Relaxed structures: CaB2S4

One point defect at a time was put into CaB2S4: B vacancy (3-fold site); S vacancy (site 2 of 4); B-on-S antisite (site 2 of 4). The perfect cell has 42 atoms. Its lattice was held, and the atoms relaxed.

CaB2S4 (Cc), relaxed in HSE06:
{"group": "Cc", "cell": {"a": 6.492, "b": 14.707, "c": 6.032, "beta": 111.16}, "sites": [["B", "4a", 0.0787, 0.4818, 0.8677], ["B", "4a", 0.3072, 0.1403, 0.5395], ["Ca", "4a", 0.0007, 0.1564, 0.0007], ["S", "4a", 0.1076, 0.2291, 0.4686], ["S", "4a", 0.2673, 0.4958, 0.6912], ["S", "4a", 0.3221, 0.0608, 0.7704], ["S", "4a", 0.4622, 0.1392, 0.3435]]}

A neutral B vacancy (3-fold site) in CaB2S4 (Cc), 42-atom cell, spin-polarized, relaxed in HSE06:
41
Lattice="-1.0651 -7.3537 -5.6259 -1.0651 7.3537 -5.6259 8.6733 0 -5.6191" pbc="T T T"
Ca 5.458 -2.154 -14.052
S 3.58 -0.141 -12.968
S 6.824 1.037 -12.703
B 1.986 -0.46 -11.985
Ca 7.511 -4.816 -11.479
S 4.987 -3.21 -11.374
Ca 4.423 2.038 -11.278
B 6.087 -1.871 -11.016
S 5.662 -7.075 -10.156
S 2.383 -0.035 -10.154
S -0.596 -1.225 -9.827
S 5.67 -0.595 -9.777
S -0.041 1.843 -9.6
S 6.652 2.41 -9.479
B 0.701 0.111 -9.281
B 7.15 0.513 -9.2
B 4.093 -6.972 -9.101
S 3.362 -5.202 -9.04
S 7.466 -3.725 -8.805
S 4.787 2.787 -8.679
Ca 0.384 4.808 -8.641
B -1.364 2.147 -8.423
S 0.621 -4.193 -8.262
Ca 3.445 -1.864 -8.145
B 1.883 -5.408 -7.991
S 1.177 -0.011 -7.415
S 7.637 0.202 -7.384
S 1.518 -6.81 -6.935
S 4.483 0.714 -6.863
S -1.149 -1.874 -6.496
S 2.522 5.066 -6.51
B -0.432 -0.11 -6.424
S 5.69 -2.05 -6.317
B 6.098 -0.132 -6.303
S -0.04 3.674 -6.043
S 3.047 -3.362 -5.529
B 1.003 5.01 -5.514
Ca 2.228 2.061 -5.324
B 4.227 -2.065 -5.248
S 0.072 0.221 -4.594
S 3.727 -0.793 -4.07

A neutral B vacancy (3-fold site) in CaB2S4 (Cc), 42-atom cell, spin-polarized, relaxed in PBEsol:
41
Lattice="-1.014 -7.1837 -5.5751 -1.014 7.1837 -5.5751 8.594 0 -5.6318" pbc="T T T"
Ca 5.51 -2.112 -14
S 3.657 -0.148 -12.861
S 6.797 0.948 -12.651
B 2.049 -0.438 -11.893
Ca 7.502 -4.739 -11.426
S 4.978 -3.242 -11.411
Ca 4.47 2.093 -11.313
B 6.078 -1.913 -10.987
S 5.708 -6.902 -10.099
S 2.452 -0.02 -10.069
S -0.558 -1.167 -9.766
S 5.642 -0.644 -9.747
S 0.026 1.868 -9.497
S 6.643 2.355 -9.451
B 0.77 0.13 -9.203
B 7.127 0.451 -9.175
B 4.146 -6.765 -9.036
S 3.463 -4.97 -8.953
S 7.308 -3.629 -8.753
S 4.753 2.732 -8.699
S 0.686 -3.99 -8.282
B -1.32 2.111 -8.323
Ca 3.398 -1.907 -8.087
B 1.946 -5.194 -7.949
S 7.632 0.115 -7.368
S 1.256 -0.015 -7.341
S 1.541 -6.59 -6.892
S 4.481 0.681 -6.864
S 2.503 4.926 -6.503
S -1.05 -1.917 -6.432
B -0.348 -0.15 -6.353
B 6.079 -0.164 -6.284
S 5.637 -2.084 -6.245
S -0.052 3.526 -5.999
S 2.904 -3.239 -5.487
B 0.995 4.869 -5.482
Ca 2.317 2.024 -5.324
B 4.141 -1.997 -5.209
S 0.149 0.19 -4.525
S 3.671 -0.674 -4.065
Ca 1.327 -2.377 -2.969

A neutral B vacancy (3-fold site) in CaB2S4 (Cc), 42-atom cell, spin-polarized, relaxed in r2SCAN:
41
Lattice="-1.0536 -7.3094 -5.6378 -1.0536 7.3094 -5.6378 8.649 0 -5.6442" pbc="T T T"
Ca 5.495 -2.151 -14.103
S 3.605 -0.133 -12.991
S 6.821 0.969 -12.736
B 2.004 -0.434 -12.005
Ca 7.519 -4.834 -11.504
S 4.986 -3.251 -11.464
Ca 4.468 2.147 -11.429
B 6.092 -1.925 -11.061
S 5.681 -7.031 -10.184
S 2.41 -0.011 -10.175
S -0.588 -1.196 -9.854
S 5.671 -0.662 -9.81
S -0.021 1.868 -9.582
S 6.645 2.376 -9.497
B 0.731 0.126 -9.292
B 7.142 0.457 -9.229
B 4.116 -6.906 -9.116
S 3.404 -5.114 -9.043
S 7.352 -3.755 -8.788
S 4.753 2.791 -8.781
B -1.37 2.113 -8.418
S 0.621 -4.139 -8.338
Ca 3.425 -1.887 -8.174
B 1.895 -5.331 -8.026
S 1.216 -0.021 -7.42
S 7.646 0.133 -7.413
S 1.524 -6.719 -6.947
S 4.501 0.714 -6.897
S -1.09 -1.927 -6.489
S 2.51 5.043 -6.535
B -0.387 -0.152 -6.421
S 5.648 -2.08 -6.294
B 6.096 -0.149 -6.32
S -0.068 3.661 -6.058
S 2.934 -3.283 -5.547
B 0.99 4.987 -5.533
Ca 2.271 2.066 -5.367
B 4.157 -2.032 -5.251
S 0.107 0.201 -4.586
S 3.697 -0.733 -4.08
Ca 1.345 -2.428 -2.997

A neutral S vacancy (site 2 of 4) in CaB2S4 (Cc), 42-atom cell, relaxed in HSE06:
41
Lattice="-1.0651 -7.3537 -5.6259 -1.0651 7.3537 -5.6259 8.6733 0 -5.6191" pbc="T T T"
Ca 5.518 -1.951 -14.018
S 3.549 0.023 -13.142
S 7 0.913 -12.205
B 1.943 -0.233 -12.048
Ca 4.464 2.405 -11.571
S 4.802 -3.041 -11.27
Ca 7.191 -4.919 -11.224
B 6.065 -1.865 -10.865
S 2.374 0.142 -10.162
S -0.594 -1.082 -9.746
S 5.656 -0.56 -9.686
S 3.306 -5.288 -9.449
S -0.117 1.906 -9.308
B 0.734 0.187 -9.141
S 4.563 3.569 -8.973
Ca 3.313 -2.284 -8.784
Ca 0.765 4.698 -8.752
S 6.92 -4.382 -8.462
S 0.853 -3.908 -8.528
B 7.103 0.109 -8.526
S 7.275 2.052 -8.489
B 1.969 -5.265 -8.21
B 5.487 2.269 -8.165
B -1.47 1.882 -8.099
S 1.248 -0.151 -7.233
S 4.721 1 -7.156
S 1.538 -6.477 -6.966
B 6.212 -0.226 -6.881
S 5.425 -1.979 -6.822
S 2.456 5.298 -6.517
S -1.12 -2.08 -6.282
B -0.3 -0.369 -6.07
S -0.169 3.934 -6.054
S 3.005 -3.418 -5.753
B 4.109 -2.029 -5.594
B 0.945 5.216 -5.51
Ca 1.763 1.943 -5.251
S 6.765 0.102 -4.928
S 3.738 -0.826 -4.301
S 0.155 -0.281 -4.092
B 5.184 0.333 -3.78

A neutral S vacancy (site 2 of 4) in CaB2S4 (Cc), 42-atom cell, relaxed in PBEsol:
41
Lattice="-1.014 -7.1837 -5.5751 -1.014 7.1837 -5.5751 8.594 0 -5.6318" pbc="T T T"
Ca 5.576 -1.932 -13.878
S 3.606 0.001 -13.026
S 6.925 0.799 -12.247
B 2.005 -0.269 -11.945
Ca 4.541 2.369 -11.49
Ca 7.265 -4.871 -11.232
S 4.785 -2.997 -11.233
B 6.074 -1.86 -10.797
S 2.439 0.144 -10.078
S -0.559 -1.055 -9.682
S 5.647 -0.531 -9.641
S 3.35 -5.102 -9.341
S -0.042 1.907 -9.257
B 0.795 0.183 -9.075
S 4.439 3.573 -8.915
Ca 3.324 -2.241 -8.7
Ca 0.806 4.616 -8.687
S 6.817 -4.269 -8.508
S 0.826 -3.803 -8.49
B 7.086 0.16 -8.503
S 7.192 2.112 -8.503
B 1.964 -5.136 -8.145
B -1.424 1.853 -8.072
B 5.406 2.292 -8.123
S 1.312 -0.156 -7.177
S 4.676 0.997 -7.107
S 1.516 -6.391 -6.94
S 5.429 -1.955 -6.803
B 6.202 -0.192 -6.839
S 2.478 5.08 -6.445
S -1.001 -2.109 -6.165
B -0.23 -0.366 -6.008
S -0.191 3.77 -6.036
S 2.972 -3.377 -5.773
B 4.084 -1.996 -5.595
B 0.934 5.035 -5.469
Ca 1.939 1.942 -5.309
S 6.738 0.099 -4.894
S 3.684 -0.765 -4.323
S 0.216 -0.193 -4.043
B 5.159 0.338 -3.758

A neutral S vacancy (site 2 of 4) in CaB2S4 (Cc), 42-atom cell, relaxed in r2SCAN:
41
Lattice="-1.0536 -7.3094 -5.6378 -1.0536 7.3094 -5.6378 8.649 0 -5.6442" pbc="T T T"
Ca 5.542 -1.982 -14.038
S 3.565 -0.005 -13.163
S 6.967 0.875 -12.293
B 1.953 -0.259 -12.073
Ca 4.478 2.389 -11.604
Ca 7.265 -4.92 -11.289
S 4.793 -3.03 -11.308
B 6.067 -1.872 -10.89
S 2.394 0.142 -10.191
S -0.593 -1.071 -9.772
S 5.656 -0.557 -9.714
S 3.33 -5.23 -9.428
S -0.085 1.92 -9.328
B 0.755 0.188 -9.169
S 4.493 3.566 -8.995
Ca 3.315 -2.274 -8.787
Ca 0.749 4.701 -8.772
S 0.822 -3.899 -8.562
S 6.887 -4.345 -8.531
B 7.089 0.137 -8.549
S 7.229 2.093 -8.521
B 1.948 -5.241 -8.23
B 5.436 2.284 -8.182
B -1.466 1.881 -8.141
S 1.276 -0.156 -7.256
S 4.688 1.01 -7.157
S 1.515 -6.474 -6.998
B 6.201 -0.211 -6.887
S 5.423 -1.976 -6.831
S 2.448 5.218 -6.515
S -1.073 -2.097 -6.263
B -0.272 -0.364 -6.088
S -0.211 3.896 -6.062
S 2.972 -3.399 -5.788
B 4.087 -2.02 -5.617
B 0.917 5.164 -5.522
Ca 1.88 1.96 -5.335
S 6.769 0.108 -4.932
S 3.72 -0.803 -4.327
S 0.191 -0.224 -4.109
B 5.186 0.333 -3.78

A neutral B-on-S antisite (site 2 of 4) in CaB2S4 (Cc), 42-atom cell, spin-polarized, relaxed in HSE06:
42
Lattice="-1.0651 -7.3537 -5.6259 -1.0651 7.3537 -5.6259 8.6733 0 -5.6191" pbc="T T T"
Ca 5.477 -2.017 -13.978
S 3.535 -0.006 -12.959
S 6.91 0.76 -12.446
B 1.917 -0.277 -11.99
Ca 4.499 2.576 -11.698
Ca 7.222 -5.05 -11.228
S 4.765 -3.096 -11.236
B 6.104 -1.987 -10.976
S 2.353 0.078 -10.16
S -0.659 -1.145 -9.844
S 5.89 -0.738 -9.702
S -0.13 1.857 -9.412
S 3.39 -5.236 -9.189
B 0.693 0.114 -9.243
B 4.089 -7.002 -9.14
B 7.522 -0.2 -9.054
S 4.501 3.534 -9.034
Ca 0.745 4.605 -8.72
S 0.8 -3.977 -8.554
Ca 3.242 -2.279 -8.632
S 7.065 -4.177 -8.468
S 7.208 2.189 -8.291
B -1.468 1.901 -8.191
B 1.922 -5.283 -8.118
B 5.403 2.33 -8.067
B 7.394 0.411 -7.532
S 1.227 -0.207 -7.419
S 1.484 -6.548 -6.931
S 4.632 1.181 -6.916
S 5.439 -1.775 -6.649
S 2.452 5.241 -6.52
S -1.108 -2.198 -6.431
B 6.138 0.032 -6.43
B -0.312 -0.448 -6.348
S -0.067 3.713 -6.052
S 2.987 -3.296 -5.753
B 4.091 -1.916 -5.476
B 0.939 5.091 -5.532
Ca 2.171 1.989 -5.398
S 6.695 0.164 -4.579
S 0.306 -0.209 -4.537
S 3.683 -0.76 -4.141

A neutral B-on-S antisite (site 2 of 4) in CaB2S4 (Cc), 42-atom cell, spin-polarized, relaxed in PBEsol:
42
Lattice="-1.014 -7.1837 -5.5751 -1.014 7.1837 -5.5751 8.594 0 -5.6318" pbc="T T T"
Ca 5.54 -1.984 -13.887
S 3.594 -0.034 -12.851
S 6.878 0.708 -12.457
B 1.971 -0.309 -11.904
Ca 4.561 2.512 -11.627
Ca 7.251 -4.961 -11.193
S 4.777 -3.093 -11.234
B 6.105 -1.97 -10.938
S 2.429 0.069 -10.089
S -0.609 -1.09 -9.761
S 5.843 -0.699 -9.69
S -0.027 1.876 -9.351
B 0.777 0.127 -9.169
B 4.107 -6.842 -9.077
S 3.417 -5.068 -9.121
B 7.481 -0.149 -9.034
S 4.463 3.495 -9
Ca 0.624 4.599 -8.645
S 7.018 -4.004 -8.488
S 0.801 -3.837 -8.522
Ca 3.274 -2.224 -8.537
S 7.183 2.114 -8.323
B 1.926 -5.14 -8.073
B -1.382 1.901 -8.146
B 5.375 2.291 -8.046
B 7.378 0.38 -7.486
S 1.316 -0.186 -7.349
S 1.47 -6.428 -6.905
S 4.615 1.138 -6.884
S 5.432 -1.789 -6.617
S 2.431 5.034 -6.488
B 6.129 0.013 -6.384
S -0.997 -2.2 -6.348
B -0.232 -0.437 -6.298
S -0.149 3.595 -5.98
S 2.93 -3.269 -5.742
B 4.056 -1.911 -5.457
B 0.914 4.939 -5.481
Ca 2.213 2.014 -5.405
S 0.362 -0.15 -4.489
S 6.675 0.151 -4.542
S 3.638 -0.735 -4.139

A neutral B-on-S antisite (site 2 of 4) in CaB2S4 (Cc), 42-atom cell, spin-polarized, relaxed in r2SCAN:
42
Lattice="-1.0536 -7.3094 -5.6378 -1.0536 7.3094 -5.6378 8.649 0 -5.6442" pbc="T T T"
Ca 5.499 -2.027 -14.023
S 3.547 -0.03 -12.99
S 6.897 0.753 -12.513
B 1.926 -0.295 -12.019
Ca 4.517 2.551 -11.736
Ca 7.282 -5.042 -11.283
S 4.75 -3.092 -11.286
B 6.088 -1.984 -11.015
S 2.382 0.074 -10.191
S -0.651 -1.117 -9.858
S 5.869 -0.73 -9.74
S -0.082 1.879 -9.42
B 0.73 0.122 -9.257
B 4.099 -6.963 -9.163
S 3.397 -5.188 -9.199
B 7.504 -0.191 -9.084
S 4.479 3.509 -9.067
Ca 0.675 4.637 -8.742
S 0.787 -3.942 -8.582
Ca 3.269 -2.262 -8.64
S 7.047 -4.127 -8.53
S 7.198 2.177 -8.322
B -1.447 1.911 -8.224
B 1.911 -5.247 -8.147
B 5.385 2.313 -8.096
B 7.395 0.395 -7.55
S 1.263 -0.203 -7.426
S 1.469 -6.519 -6.959
S 4.618 1.163 -6.939
S 5.442 -1.796 -6.655
S 2.425 5.169 -6.531
S -1.08 -2.202 -6.427
B -0.285 -0.443 -6.363
B 6.145 0.022 -6.442
S -0.144 3.705 -6.038
S 2.951 -3.289 -5.775
B 4.073 -1.924 -5.495
B 0.904 5.057 -5.537
Ca 2.182 2.022 -5.434
S 6.7 0.164 -4.588
S 0.319 -0.18 -4.541
S 3.671 -0.758 -4.164
